Crystal record: RbLi7O4 (P-43m)

This crystal was modelled from Li2O (Fm-3m) by replacing 12.5% of the Li by Rb in an ordered pattern.

The geometry is from HSE06 (VASP, 520 eV cutoff) under symmetry constraints. Single-point runs followed with RPA@r2SCAN (VASP). Values from r2SCAN (VASP) follow a separate relaxation.

Computing times, on virtual CPUs of a shared Intel Xeon server
Method | k-points | One run
HSE06 (VASP) | 4×4×4 | 4.6 min on 12 CPUs
r2SCAN (VASP) | 5×5×5 | 72 s on 1 CPU
r2SCAN+rVV10 (VASP) | 5×5×5 | 2.7 min on 1 CPU
MGGAC (VASP) | 5×5×5 | 1.8 min on 1 CPU
DD-RSH-CAM (VASP) | 3×3×3 | 4.4 min on 1 CPU
RPA@r2SCAN (VASP) | n/a | 85 min on 16 CPUs
HSE06+BSE (VASP) | 5×5×5 | 8.5 min on 16 CPUs
One run is the wall time to compute the 12-atom cell from scratch, at fixed geometry with those k-points, plus any analysis of its bands, orbitals and charges, which differs between methods. One run of DD-RSH-CAM (VASP) leaves out the run for its permittivity. Semilocal runs correct the energies, forces and stresses of HSE06 (VASP) for a coarse k-mesh, and a single run's time leaves them out. The time of a method with +BSE in its name includes its semilocal bands and screening, but not the run whose gap it borrows. The RPA's time for a cell covers about twenty starts of its program, on the primitive cell and several k-meshes, which count as one run.

A machine-learned potential finds that this structure, once disturbed, distorts and gains at least 201 meV per atom. The RPA's numerical error is about 5 meV per atom in a crystal with a clear gap and 15 in one without, or at times three times that, so it doesn't resolve smaller differences. The HSE06 k-mesh is coarse, which can put its gap about 0.05 eV off.

The crystal is cubic (P-43m). Its primitive cell in fractional coordinates:
a, b, c = 5.019, 5.019, 5.019 Å; α, β, γ = 90°, 90°, 90°
Rb 0.25 0.25 0.25
Li 0.25 0.75 0.75
Li 0.75 0.25 0.75
Li 0.75 0.75 0.25
Li 0.75 0.75 0.75
Li 0.75 0.25 0.25
Li 0.25 0.75 0.25
Li 0.25 0.25 0.75
O 0.9715 0.9715 0.9715
O 0.9715 0.5285 0.5285
O 0.5285 0.9715 0.5285
O 0.5285 0.5285 0.9715

Property | HSE06 | r2SCAN | RPA@r2SCAN
Band gap (eV) | 5.02 | 4.24 | n/a
Formation energy (eV/atom) | −1.471 | −1.603 | −1.614
Volume per atom (Å³) | 10.53 | 10.50 | n/a
Harmonic-mean electron mass (m_e) | n/a | 0.610 | n/a

In HSE06 the gap is indirect; the valence edge is mainly O p; the conduction edge is mainly Li s and O s. The hybrid DD-RSH-CAM in the program VASP disagrees on the band gap, giving 6.69 eV. Excitons were added by the Bethe-Salpeter equation (HSE06+BSE, in VASP), on r2SCAN bands moved rigidly to the gap of HSE06. A supercell's folded zone can make an indirect gap and its exciton count as direct. In tests, such excitons' binding energies lay 10 to 90% above those of published calculations. The ions are held still. In a polar crystal their screening weakens the real binding, at times severalfold if it is well under 1 eV. The equation's k-mesh and limited bands can put its refractive index 5% off, or 10% near the absorption edge. HSE06's gap is often 1 to 3 eV too narrow in a wide-gap crystal, and about 1 eV in a thin film, which puts the excitons too low by as much, and an index up to 15% too high. In HSE06+BSE, the lowest direct exciton's binding energy is 1.12 eV, the lowest bright exciton's energy is 4.29 eV and the mean refractive index at 589 nm is 1.92. The binding energy counts from the smallest direct gap, and that exciton is bright.

At 0 K, PBEsol in the program VASP finds it unstable, with imaginary vibration at the zone centre (down to 177i cm⁻¹).